Relaxed structures: NaW7

Biaxial strain was applied to NaW7 in the (110) plane. Positive strain is tensile. The atoms and the rest of the lattice relaxed, so that the only stress is the imposed one.

NaW7 (P-4m2), -3% biaxial strain in the (110) plane, relaxed in PBE (VASP):
{"group": "C222", "cell": {"a": 6.961, "b": 7.438, "c": 4.987}, "sites": [["Na", "2b", 0, 0.5, 0], ["W", "2c", 0, 0.5, 0.5], ["W", "4k", 0.25, 0.25, 0.7524], ["W", "8l", 0.1231, 0.1261, 0.2539]]}

NaW7 (P-4m2), -1.5% biaxial strain in the (110) plane, relaxed in PBE (VASP):
{"group": "C222", "cell": {"a": 7.068, "b": 7.305, "c": 5.064}, "sites": [["Na", "2b", 0, 0.5, 0], ["W", "2c", 0, 0.5, 0.5], ["W", "4k", 0.25, 0.25, 0.752], ["W", "8l", 0.1235, 0.1259, 0.2537]]}

NaW7 (P-4m2), +1.5% biaxial strain in the (110) plane, relaxed in PBE (VASP):
{"group": "C222", "cell": {"a": 7.057, "b": 7.283, "c": 5.218}, "sites": [["Na", "2c", 0, 0.5, 0.5], ["W", "2b", 0, 0.5, 0], ["W", "4k", 0.25, 0.25, 0.7488], ["W", "8l", 0.1233, 0.126, 0.2456]]}

NaW7 (P-4m2), +3% biaxial strain in the (110) plane, relaxed in PBE (VASP):
{"group": "C222", "cell": {"a": 6.952, "b": 7.391, "c": 5.295}, "sites": [["Na", "2c", 0, 0.5, 0.5], ["W", "2b", 0, 0.5, 0], ["W", "4k", 0.25, 0.25, 0.7497], ["W", "8l", 0.1226, 0.1265, 0.2447]]}

NaW7 (P-4m2), +3% biaxial strain in the (110) plane, other dimensions held, relaxed in PBE (VASP):
{"group": "C222", "cell": {"a": 7.176, "b": 7.391, "c": 5.295}, "sites": [["Na", "2c", 0, 0.5, 0.5], ["W", "2b", 0, 0.5, 0], ["W", "4k", 0.25, 0.25, 0.7513], ["W", "8l", 0.1217, 0.1271, 0.2448]]}
